Relaxed structures: CaPb3

In CaPb3, every Ca atom was replaced by Sr, Y or Ba. Each began in the structure of CaPb3, and the atoms and the lattice relaxed within its symmetry.

CaPb3 (Pm-3m), relaxed in mBEEF (VASP):
{"group": "Pm-3m", "cell": {"a": 4.908}, "sites": [["Ca", "1a", 0, 0, 0], ["Pb", "3c", 0, 0.5, 0.5]]}

CaPb3 (Pm-3m), relaxed in HSE06 (VASP):
{"group": "Pm-3m", "cell": {"a": 4.916}, "sites": [["Ca", "1a", 0, 0, 0], ["Pb", "3c", 0, 0.5, 0.5]]}

SrPb3 (Pm-3m), unstable to distortion according to a learned potential, relaxed in LDA (VASP):
{"group": "Pm-3m", "cell": {"a": 4.886}, "sites": [["Pb", "3c", 0, 0.5, 0.5], ["Sr", "1a", 0, 0, 0]]}

SrPb3 (Pm-3m), unstable to distortion according to a learned potential, relaxed in mBEEF (VASP):
{"group": "Pm-3m", "cell": {"a": 4.997}, "sites": [["Pb", "3c", 0, 0.5, 0.5], ["Sr", "1a", 0, 0, 0]]}

SrPb3 (Pm-3m), unstable to distortion according to a learned potential, relaxed in SCAN (GPAW):
{"group": "Pm-3m", "cell": {"a": 4.971}, "sites": [["Pb", "3c", 0, 0.5, 0.5], ["Sr", "1a", 0, 0, 0]]}

SrPb3 (Pm-3m), unstable to distortion according to a learned potential, relaxed in HSE06 (VASP):
{"group": "Pm-3m", "cell": {"a": 4.998}, "sites": [["Pb", "3c", 0, 0.5, 0.5], ["Sr", "1a", 0, 0, 0]]}

YPb3 (Pm-3m), relaxed in mBEEF (VASP):
{"group": "Pm-3m", "cell": {"a": 4.839}, "sites": [["Pb", "3c", 0, 0.5, 0.5], ["Y", "1a", 0, 0, 0]]}

YPb3 (Pm-3m), relaxed in HSE06 (VASP):
{"group": "Pm-3m", "cell": {"a": 4.85}, "sites": [["Pb", "3c", 0, 0.5, 0.5], ["Y", "1a", 0, 0, 0]]}

BaPb3 (Pm-3m), unstable to distortion according to a learned potential, relaxed in mBEEF (VASP):
{"group": "Pm-3m", "cell": {"a": 5.091}, "sites": [["Ba", "1a", 0, 0, 0], ["Pb", "3c", 0, 0.5, 0.5]]}

BaPb3 (Pm-3m), unstable to distortion according to a learned potential, relaxed in SCAN (GPAW):
{"group": "Pm-3m", "cell": {"a": 5.086}, "sites": [["Ba", "1a", 0, 0, 0], ["Pb", "3c", 0, 0.5, 0.5]]}

BaPb3 (Pm-3m), unstable to distortion according to a learned potential, relaxed in HSE06 (VASP):
{"group": "Pm-3m", "cell": {"a": 5.097}, "sites": [["Ba", "1a", 0, 0, 0], ["Pb", "3c", 0, 0.5, 0.5]]}

YPb3 (Pm-3m), held on the lattice of CaPb3, relaxed in r2SCAN (VASP):
{"group": "Pm-3m", "cell": {"a": 4.921}, "sites": [["Pb", "3c", 0, 0.5, 0.5], ["Y", "1a", 0, 0, 0]]}

YPb3 (Pm-3m), held on the lattice of CaPb3, relaxed in LDA (VASP):
{"group": "Pm-3m", "cell": {"a": 4.811}, "sites": [["Pb", "3c", 0, 0.5, 0.5], ["Y", "1a", 0, 0, 0]]}

YPb3 (Pm-3m), held on the lattice of CaPb3, relaxed in mBEEF (VASP):
{"group": "Pm-3m", "cell": {"a": 4.908}, "sites": [["Pb", "3c", 0, 0.5, 0.5], ["Y", "1a", 0, 0, 0]]}

YPb3 (Pm-3m), held on the lattice of CaPb3, relaxed in HSE06 (VASP):
{"group": "Pm-3m", "cell": {"a": 4.916}, "sites": [["Pb", "3c", 0, 0.5, 0.5], ["Y", "1a", 0, 0, 0]]}
